Relaxed structures: In3GaN4

One point defect at a time was put into In3GaN4: N vacancy (site 3 of 8); Ga interstitial. The perfect cell has 32 atoms. Its lattice was held, and the atoms relaxed.

In3GaN4 (Cm), relaxed in r2SCAN:
{"group": "Cm", "cell": {"a": 23.168, "b": 3.448, "c": 6.001, "beta": 104.98}, "sites": [["Ga", "2a", 0.0015, 0, 0.3377], ["Ga", "2a", 0.2499, 0.5, 0.0859], ["In", "2a", 0.1237, 0.5, 0.2895], ["In", "2a", 0.1266, 0, 0.7922], ["In", "2a", 0.2512, 0, 0.5848], ["In", "2a", 0.3752, 0, 0.0503], ["In", "2a", 0.3753, 0.5, 0.5337], ["In", "2a", 0.499, 0, 0.8313], ["N", "2a", 0.0892, 0, 0.4238], ["N", "2a", 0.0942, 0.5, 0.9256], ["N", "2a", 0.2209, 0.5, 0.3682], ["N", "2a", 0.224, 0, 0.9091], ["N", "2a", 0.3371, 0.5, 0.1695], ["N", "2a", 0.3471, 0, 0.6835], ["N", "2a", 0.4714, 0.5, 0.6135], ["N", "2a", 0.4735, 0, 0.1615]]}

In3GaN4 (Cm), relaxed in PBEsol:
{"group": "Cm", "cell": {"a": 23.142, "b": 3.44, "c": 5.986, "beta": 104.97}, "sites": [["Ga", "2a", 0.0015, 0, 0.3373], ["Ga", "2a", 0.2498, 0.5, 0.0855], ["In", "2a", 0.1239, 0.5, 0.2898], ["In", "2a", 0.1266, 0, 0.7921], ["In", "2a", 0.2512, 0, 0.585], ["In", "2a", 0.3753, 0.5, 0.5339], ["In", "2a", 0.3754, 0, 0.0504], ["In", "2a", 0.499, 0, 0.8315], ["N", "2a", 0.0893, 0, 0.4238], ["N", "2a", 0.0942, 0.5, 0.9256], ["N", "2a", 0.2208, 0.5, 0.3684], ["N", "2a", 0.2239, 0, 0.9089], ["N", "2a", 0.3372, 0.5, 0.1694], ["N", "2a", 0.347, 0, 0.6834], ["N", "2a", 0.4713, 0.5, 0.6138], ["N", "2a", 0.4735, 0, 0.1612]]}

In3GaN4 (Cm), relaxed in r2SCAN+D3(BJ)-ATM:
{"group": "Cm", "cell": {"a": 23.115, "b": 3.439, "c": 5.988, "beta": 104.99}, "sites": [["Ga", "2a", 0.0015, 0, 0.3376], ["Ga", "2a", 0.2498, 0.5, 0.0858], ["In", "2a", 0.1237, 0.5, 0.2895], ["In", "2a", 0.1266, 0, 0.7921], ["In", "2a", 0.2512, 0, 0.585], ["In", "2a", 0.3753, 0, 0.0505], ["In", "2a", 0.3753, 0.5, 0.5336], ["In", "2a", 0.4989, 0, 0.8313], ["N", "2a", 0.0892, 0, 0.4238], ["N", "2a", 0.0942, 0.5, 0.9256], ["N", "2a", 0.2209, 0.5, 0.3682], ["N", "2a", 0.224, 0, 0.9092], ["N", "2a", 0.3371, 0.5, 0.1694], ["N", "2a", 0.3472, 0, 0.6836], ["N", "2a", 0.4714, 0.5, 0.6134], ["N", "2a", 0.4736, 0, 0.1616]]}

A neutral N vacancy (site 3 of 8) in In3GaN4 (Cm), 32-atom cell, relaxed in r2SCAN:
31
Lattice="0 6.8953 0 1.5561 -3.4476 -5.7953 -10.0311 -1.7238 -5.7933" pbc="T T T"
In -8.712 -0.004 -10.657
N -6.616 -0.001 -10.159
N -6.688 -3.447 -10.086
In -6.244 -1.713 -8.96
In -6.25 1.712 -8.959
N -4.117 -1.72 -8.452
N -4.12 1.723 -8.456
Ga -9.479 -1.723 -7.764
Ga -9.479 1.722 -7.752
N -7.578 -1.718 -7.266
N -7.579 1.713 -7.261
In -4.182 -1.844 -6.206
In -4.191 1.846 -6.212
In -7.098 -0.004 -6.067
In -6.982 3.446 -6.126
N -2.074 -1.744 -5.721
N -2.084 1.745 -5.73
N -5.026 0.001 -5.368
In 1.281 -1.72 -4.84
In -1.699 0.006 -4.562
In -1.66 3.443 -4.518
N 0.375 0.014 -3.925
N 0.4 3.434 -3.911
Ga -4.863 0.001 -3.399
Ga -4.866 3.449 -3.072
N -2.997 0.003 -2.865
N -2.983 3.447 -2.822
In -2.425 1.699 -1.694
In -2.429 5.198 -1.699
N -0.275 1.72 -1.254
N -0.279 5.175 -1.27

A neutral N vacancy (site 3 of 8) in In3GaN4 (Cm), 32-atom cell, relaxed in PBEsol:
31
Lattice="0 6.8795 0 1.5517 -3.4397 -5.7813 -10.0212 -1.7199 -5.7842" pbc="T T T"
In -8.704 -0.004 -10.636
N -6.687 -3.439 -10.066
N -6.612 0 -10.137
In -6.24 -1.709 -8.939
In -6.246 1.709 -8.939
N -4.12 -1.72 -8.436
N -4.123 1.721 -8.44
Ga -9.472 -1.72 -7.747
Ga -9.471 1.72 -7.734
N -7.57 -1.715 -7.249
N -7.57 1.712 -7.242
In -4.179 -1.839 -6.198
In -4.187 1.84 -6.204
In -7.088 -0.003 -6.054
In -6.966 3.439 -6.109
N -2.077 -1.741 -5.71
N -2.086 1.741 -5.719
N -5.023 0 -5.361
In 1.277 -1.715 -4.829
In -1.698 0.005 -4.552
In -1.657 3.434 -4.51
N 0.371 0.014 -3.917
N 0.399 3.426 -3.902
Ga -4.861 0.001 -3.392
Ga -4.864 3.44 -3.082
N -2.993 0.002 -2.859
N -2.979 3.438 -2.819
In -2.421 1.696 -1.692
In -2.426 5.185 -1.697
N -0.282 5.163 -1.265
N -0.277 1.716 -1.249

A neutral N vacancy (site 3 of 8) in In3GaN4 (Cm), 32-atom cell, relaxed in r2SCAN+D3(BJ)-ATM:
31
Lattice="0 6.8787 0 1.5523 -3.4393 -5.7829 -10.0077 -1.7197 -5.7811" pbc="T T T"
In -8.69 -0.004 -10.636
N -6.673 -3.439 -10.065
N -6.598 -0.001 -10.138
In -6.23 -1.709 -8.94
In -6.237 1.708 -8.939
N -4.108 -1.718 -8.434
N -4.111 1.72 -8.438
Ga -9.457 -1.72 -7.747
Ga -9.456 1.72 -7.734
N -7.561 -1.716 -7.249
N -7.56 1.712 -7.242
In -4.175 -1.841 -6.193
In -4.183 1.843 -6.199
In -7.081 -0.003 -6.055
In -6.954 3.439 -6.108
N -2.071 -1.741 -5.71
N -2.081 1.741 -5.719
N -5.014 0 -5.357
In 1.277 -1.715 -4.831
In -1.697 0.005 -4.553
In -1.654 3.434 -4.508
N 0.373 0.014 -3.916
N 0.402 3.426 -3.901
Ga -4.854 0.001 -3.391
Ga -4.858 3.44 -3.068
N -2.991 0.002 -2.859
N -2.978 3.438 -2.819
In -2.419 1.695 -1.692
In -2.424 5.185 -1.697
N -0.274 1.716 -1.252
N -0.279 5.162 -1.268

A neutral Ga interstitial in In3GaN4 (Cm), 32-atom cell, relaxed in r2SCAN:
33
Lattice="0 6.8953 0 1.5561 -3.4476 -5.7953 -10.0311 -1.7238 -5.7933" pbc="T T T"
In -8.703 -3.506 -10.698
N -6.694 -3.515 -10.095
N -6.785 -0.035 -10.086
In -6.316 -1.758 -8.985
In -6.198 1.652 -8.978
N -4.247 -1.773 -8.528
N -4.07 1.677 -8.528
Ga -9.296 -1.601 -7.657
Ga -9.252 1.493 -7.667
N -7.471 -1.685 -7.226
N -7.417 1.591 -7.242
In -4.141 -1.802 -6.35
In -4.216 1.71 -6.325
In -7.274 3.402 -6.12
In -6.997 -0.055 -5.996
N -2.048 -1.776 -5.825
N -2.097 1.672 -5.843
N -5.178 3.416 -5.473
N -4.977 -0.058 -5.411
In 1.185 1.666 -4.854
In -1.776 3.37 -4.653
In -1.813 -0.029 -4.642
N 0.31 -0.136 -3.819
N 0.328 3.465 -3.823
Ga -4.985 0.04 -3.477
Ga -5.031 3.313 -3.534
N -3.191 3.235 -3.066
N -3.154 0.094 -2.993
Ga -0.651 5.106 -2.801
In -3.014 5.094 -2.036
In -2.461 1.692 -1.809
N -0.284 1.683 -1.269
N 0.3 5.109 -1.135

A neutral Ga interstitial in In3GaN4 (Cm), 32-atom cell, relaxed in PBEsol:
33
Lattice="0 6.8795 0 1.5517 -3.4397 -5.7813 -10.0212 -1.7199 -5.7842" pbc="T T T"
In -8.699 -3.499 -10.673
N -6.69 -3.507 -10.076
N -6.775 -0.034 -10.068
In -6.309 -1.754 -8.967
In -6.191 1.649 -8.96
N -4.245 -1.769 -8.506
N -4.067 1.674 -8.507
Ga -9.248 1.489 -7.655
Ga -9.293 -1.597 -7.645
N -7.466 -1.683 -7.214
N -7.411 1.589 -7.229
In -4.134 -1.797 -6.336
In -4.218 1.706 -6.309
In -7.261 3.395 -6.111
In -6.99 -0.055 -5.987
N -2.047 -1.772 -5.815
N -2.105 1.668 -5.824
N -5.173 3.411 -5.464
N -4.974 -0.06 -5.402
In 1.189 1.662 -4.843
In -1.807 -0.03 -4.633
In -1.771 3.363 -4.646
N 0.307 -0.125 -3.82
N 0.326 3.446 -3.824
Ga -4.981 0.039 -3.469
Ga -5.027 3.307 -3.526
N -3.182 3.23 -3.058
N -3.146 0.091 -2.985
Ga -0.668 5.093 -2.798
In -3.023 5.082 -2.023
In -2.45 1.688 -1.805
N -0.292 1.68 -1.263
N 0.297 5.097 -1.129

A neutral Ga interstitial in In3GaN4 (Cm), 32-atom cell, relaxed in r2SCAN+D3(BJ)-ATM:
33
Lattice="0 6.8787 0 1.5523 -3.4393 -5.7829 -10.0077 -1.7197 -5.7811" pbc="T T T"
In -8.684 -3.498 -10.678
N -6.679 -3.507 -10.074
N -6.775 -0.034 -10.065
In -6.304 -1.753 -8.966
In -6.183 1.647 -8.959
N -4.239 -1.769 -8.509
N -4.06 1.673 -8.511
Ga -9.275 -1.597 -7.639
Ga -9.23 1.489 -7.65
N -7.454 -1.68 -7.209
N -7.398 1.588 -7.225
In -4.13 -1.798 -6.338
In -4.206 1.707 -6.312
In -7.258 3.394 -6.105
In -6.978 -0.054 -5.981
N -2.042 -1.772 -5.813
N -2.089 1.668 -5.832
N -5.167 3.409 -5.461
N -4.961 -0.058 -5.399
In 1.175 1.662 -4.847
In -1.809 -0.028 -4.631
In -1.771 3.362 -4.644
N 0.309 -0.135 -3.81
N 0.328 3.456 -3.814
Ga -4.974 0.04 -3.468
Ga -5.021 3.306 -3.526
N -3.184 3.225 -3.061
N -3.147 0.095 -2.985
Ga -0.649 5.093 -2.799
In -3.005 5.08 -2.032
In -2.452 1.689 -1.805
N -0.285 1.68 -1.267
N 0.299 5.097 -1.132
